Relaxed structures: InAlAsSb

Films of InAlAsSb with (100) faces were cut to different thicknesses. Each has the bulk's composition, and bare surfaces. Indices refer to the conventional cell of the ordered crystal (Pmn21). The in-plane lattice was held at the bulk's, and all atoms relaxed.

The (100) surface of InAlAsSb (Pmn21), 6.5 Å film, relaxed in HSE06:
12
Lattice="7.4501 0 0 0 7.1183 0 0 0 17.3273" pbc="T T F"
Sb 4.1 4.591 6.248
As 6.945 0.812 6.29
In 6.495 3.309 6.894
Al 4.817 7.023 6.946
In 0.475 0.03 8.664
Sb 3.158 1.107 8.664
Al 3.137 3.848 8.664
As 0.693 4.452 8.664
In 6.495 3.309 10.433
Al 4.817 7.023 10.381
As 6.945 0.812 11.037
Sb 4.1 4.591 11.079

The (100) surface of InAlAsSb (Pmn21), 6.5 Å film, relaxed in PBEsol:
12
Lattice="7.421 0 0 0 7.0992 0 0 0 17.3273" pbc="T T F"
Sb 4.082 4.576 6.24
As 6.926 0.809 6.285
In 6.461 3.293 6.921
Al 4.805 6.998 6.977
In 0.448 0.03 8.664
Sb 3.125 1.116 8.664
Al 3.149 3.853 8.664
As 0.701 4.446 8.664
Al 4.805 6.998 10.35
In 6.461 3.293 10.407
As 6.926 0.809 11.042
Sb 4.082 4.576 11.087

The (100) surface of InAlAsSb (Pmn21), 6.5 Å film, relaxed in r2SCAN:
12
Lattice="7.4499 0 0 0 7.1301 0 0 0 17.3273" pbc="T T F"
Sb 4.1 4.6 6.245
As 6.94 0.814 6.291
In 6.497 3.314 6.894
Al 4.815 7.035 6.94
In 0.476 0.029 8.664
Sb 3.158 1.109 8.664
Al 3.135 3.85 8.664
As 0.698 4.461 8.664
In 6.497 3.314 10.433
Al 4.815 7.035 10.387
As 6.94 0.814 11.036
Sb 4.1 4.6 11.083

The (100) surface of InAlAsSb (Pmn21), 10.8 Å film, relaxed in HSE06:
20
Lattice="7.4501 0 0 0 7.1183 0 0 0 21.6546" pbc="T T F"
Sb 4.129 4.548 6.238
As 6.915 0.783 6.31
In 6.459 3.243 7.012
Al 4.825 6.956 7.009
Sb 3.155 1.062 8.649
Al 3.082 3.757 8.569
In 0.525 7.095 8.607
As 0.701 4.427 8.651
Al 4.431 0.167 10.827
As 6.792 0.87 10.827
In 6.908 3.546 10.827
Sb 4.262 4.606 10.827
Sb 3.155 1.062 13.006
As 0.701 4.427 13.003
In 0.525 7.095 13.048
Al 3.082 3.757 13.086
In 6.459 3.243 14.642
Al 4.825 6.956 14.646
As 6.915 0.783 15.345
Sb 4.129 4.548 15.417

The (100) surface of InAlAsSb (Pmn21), 10.8 Å film, relaxed in PBEsol:
20
Lattice="7.421 0 0 0 7.0992 0 0 0 21.6546" pbc="T T F"
Sb 4.111 4.531 6.237
As 6.899 0.779 6.318
Al 4.82 6.924 7.048
In 6.416 3.221 7.055
Al 3.082 3.755 8.574
In 0.512 7.075 8.62
Sb 3.131 1.065 8.652
As 0.703 4.419 8.656
Al 4.406 0.177 10.827
As 6.763 0.876 10.827
In 6.886 3.541 10.827
Sb 4.252 4.601 10.827
Sb 3.131 1.065 13.003
As 0.703 4.419 12.998
In 0.512 7.075 13.035
Al 3.082 3.755 13.081
In 6.416 3.221 14.599
Al 4.82 6.924 14.607
As 6.899 0.779 15.336
Sb 4.111 4.531 15.418

The (100) surface of InAlAsSb (Pmn21), 10.8 Å film, relaxed in r2SCAN:
20
Lattice="7.4499 0 0 0 7.1301 0 0 0 21.6546" pbc="T T F"
Sb 4.129 4.557 6.233
As 6.913 0.785 6.312
In 6.46 3.248 7.012
Al 4.824 6.968 7
Sb 3.157 1.064 8.644
Al 3.08 3.761 8.567
In 0.526 7.105 8.608
As 0.704 4.435 8.651
Al 4.431 0.167 10.827
As 6.789 0.871 10.827
In 6.907 3.55 10.827
Sb 4.26 4.615 10.827
Sb 3.157 1.064 13.011
As 0.704 4.435 13.004
In 0.526 7.105 13.046
Al 3.08 3.761 13.088
In 6.46 3.248 14.643
Al 4.824 6.968 14.655
As 6.913 0.785 15.343
Sb 4.129 4.557 15.422

The (100) surface of InAlAsSb (Pmn21), 15.1 Å film, relaxed in HSE06:
28
Lattice="7.4501 0 0 0 7.1183 0 0 0 25.9819" pbc="T T F"
Sb 4.131 4.528 6.223
As 6.911 0.766 6.307
In 6.46 3.228 7.015
Al 4.822 6.935 7.003
Al 3.072 3.734 8.546
Sb 3.157 1.04 8.65
In 0.531 7.069 8.595
As 0.693 4.402 8.669
Al 4.436 0.142 10.827
As 6.789 0.849 10.813
In 6.888 3.514 10.848
Sb 4.264 4.588 10.795
Sb 3.179 1.035 12.991
Al 3.033 3.702 12.991
As 0.686 4.421 12.991
In 0.565 7.079 12.991
In 6.888 3.514 15.134
Al 4.436 0.142 15.155
As 6.789 0.849 15.169
Sb 4.264 4.588 15.187
Sb 3.157 1.04 17.332
As 0.693 4.402 17.313
Al 3.072 3.734 17.435
In 0.531 7.069 17.387
In 6.46 3.228 18.967
Al 4.822 6.935 18.979
As 6.911 0.766 19.675
Sb 4.131 4.528 19.759

The (100) surface of InAlAsSb (Pmn21), 15.1 Å film, relaxed in PBEsol:
28
Lattice="7.421 0 0 0 7.0992 0 0 0 25.9819" pbc="T T F"
Sb 4.114 4.511 6.226
As 6.897 0.763 6.322
Al 4.817 6.903 7.046
In 6.418 3.206 7.063
Al 3.07 3.73 8.554
In 0.519 7.049 8.614
Sb 3.135 1.043 8.659
As 0.694 4.393 8.684
Al 4.416 0.146 10.828
As 6.764 0.851 10.821
Sb 4.249 4.58 10.8
In 6.862 3.505 10.852
Sb 3.163 1.035 12.991
Al 3.021 3.695 12.991
As 0.679 4.412 12.991
In 0.56 7.059 12.991
In 6.862 3.505 15.13
Al 4.416 0.146 15.153
As 6.764 0.851 15.161
Sb 4.249 4.58 15.182
Sb 3.135 1.043 17.322
As 0.694 4.393 17.298
Al 3.07 3.73 17.428
In 0.519 7.049 17.368
In 6.418 3.206 18.919
Al 4.817 6.903 18.936
As 6.897 0.763 19.66
Sb 4.114 4.511 19.756

The (100) surface of InAlAsSb (Pmn21), 15.1 Å film, relaxed in r2SCAN:
28
Lattice="7.4499 0 0 0 7.1301 0 0 0 25.9819" pbc="T T F"
Sb 4.131 4.537 6.218
As 6.91 0.768 6.31
In 6.461 3.232 7.013
Al 4.822 6.947 6.993
Al 3.07 3.738 8.544
Sb 3.159 1.043 8.643
In 0.532 7.079 8.597
As 0.696 4.41 8.668
Al 4.437 0.141 10.825
As 6.787 0.85 10.814
In 6.888 3.518 10.848
Sb 4.262 4.598 10.795
Sb 3.179 1.04 12.991
Al 3.031 3.708 12.991
As 0.688 4.428 12.991
In 0.564 7.089 12.991
In 6.888 3.518 15.134
Al 4.437 0.141 15.157
As 6.787 0.85 15.168
Sb 4.262 4.598 15.187
Sb 3.159 1.043 17.339
As 0.696 4.41 17.314
Al 3.07 3.738 17.438
In 0.532 7.079 17.384
In 6.461 3.232 18.969
Al 4.822 6.947 18.989
As 6.91 0.768 19.672
Sb 4.131 4.537 19.764

The (100) surface of InAlAsSb (Pmn21), 19.5 Å film, relaxed in HSE06:
36
Lattice="7.4501 0 0 0 7.1183 0 0 0 30.3092" pbc="T T F"
Sb 4.131 4.517 6.214
As 6.91 0.756 6.305
In 6.458 3.217 7.015
Al 4.82 6.924 6.999
Al 3.07 3.723 8.537
Sb 3.157 1.029 8.646
In 0.531 7.058 8.592
As 0.691 4.391 8.67
Al 4.436 0.131 10.825
As 6.789 0.838 10.81
Sb 4.263 4.577 10.784
In 6.889 3.504 10.854
Sb 3.182 1.023 12.991
Al 3.025 3.689 12.972
As 0.678 4.405 13.005
In 0.571 7.062 12.98
Al 4.442 0.126 15.155
As 6.787 0.838 15.155
In 6.873 3.493 15.155
Sb 4.269 4.581 15.155
Sb 3.182 1.023 17.318
Al 3.025 3.689 17.338
As 0.678 4.405 17.304
In 0.571 7.062 17.329
Al 4.436 0.131 19.485
As 6.789 0.838 19.499
In 6.889 3.504 19.456
Sb 4.263 4.577 19.526
As 0.691 4.391 21.639
Sb 3.157 1.029 21.663
In 0.531 7.058 21.717
Al 3.07 3.723 21.772
In 6.458 3.217 23.294
Al 4.82 6.924 23.31
As 6.91 0.756 24.004
Sb 4.131 4.517 24.095

The (100) surface of InAlAsSb (Pmn21), 19.5 Å film, relaxed in PBEsol:
36
Lattice="7.421 0 0 0 7.0992 0 0 0 30.3092" pbc="T T F"
Sb 4.114 4.5 6.223
As 6.896 0.753 6.327
Al 4.816 6.891 7.047
In 6.417 3.196 7.069
Al 3.068 3.719 8.549
In 0.52 7.037 8.618
Sb 3.136 1.031 8.662
As 0.692 4.381 8.692
Al 4.416 0.135 10.832
As 6.765 0.841 10.825
Sb 4.249 4.569 10.794
In 6.863 3.496 10.865
Sb 3.168 1.023 12.998
Al 3.011 3.681 12.975
As 0.669 4.395 13.014
In 0.568 7.042 12.986
Al 4.427 0.127 15.155
As 6.767 0.836 15.155
In 6.842 3.481 15.155
Sb 4.25 4.57 15.155
Sb 3.168 1.023 17.312
Al 3.011 3.681 17.334
As 0.669 4.395 17.295
In 0.568 7.042 17.323
In 6.863 3.496 19.444
Al 4.416 0.135 19.477
As 6.765 0.841 19.485
Sb 4.249 4.569 19.516
Sb 3.136 1.031 21.647
As 0.692 4.381 21.617
In 0.52 7.037 21.691
Al 3.068 3.719 21.76
In 6.417 3.196 23.24
Al 4.816 6.891 23.262
As 6.896 0.753 23.982
Sb 4.114 4.5 24.086

The (100) surface of InAlAsSb (Pmn21), 19.5 Å film, relaxed in r2SCAN:
36
Lattice="7.4499 0 0 0 7.1301 0 0 0 30.3092" pbc="T T F"
Sb 4.131 4.526 6.208
As 6.91 0.758 6.307
In 6.459 3.222 7.012
Al 4.82 6.935 6.987
Al 3.067 3.727 8.534
Sb 3.159 1.032 8.638
In 0.532 7.068 8.594
As 0.694 4.398 8.669
Al 4.437 0.13 10.821
As 6.787 0.84 10.81
Sb 4.261 4.587 10.782
In 6.889 3.508 10.853
Sb 3.183 1.028 12.99
Al 3.022 3.695 12.971
As 0.679 4.412 13.005
In 0.571 7.072 12.98
Al 4.444 0.126 15.155
As 6.785 0.839 15.155
In 6.872 3.496 15.155
Sb 4.266 4.591 15.155
Sb 3.183 1.028 17.319
Al 3.022 3.695 17.338
As 0.679 4.412 17.304
In 0.571 7.072 17.329
Al 4.437 0.13 19.488
As 6.787 0.84 19.499
In 6.889 3.508 19.457
Sb 4.261 4.587 19.527
As 0.694 4.398 21.641
Sb 3.159 1.032 21.671
In 0.532 7.068 21.715
Al 3.067 3.727 21.776
In 6.459 3.222 23.297
Al 4.82 6.935 23.322
As 6.91 0.758 24.002
Sb 4.131 4.526 24.101
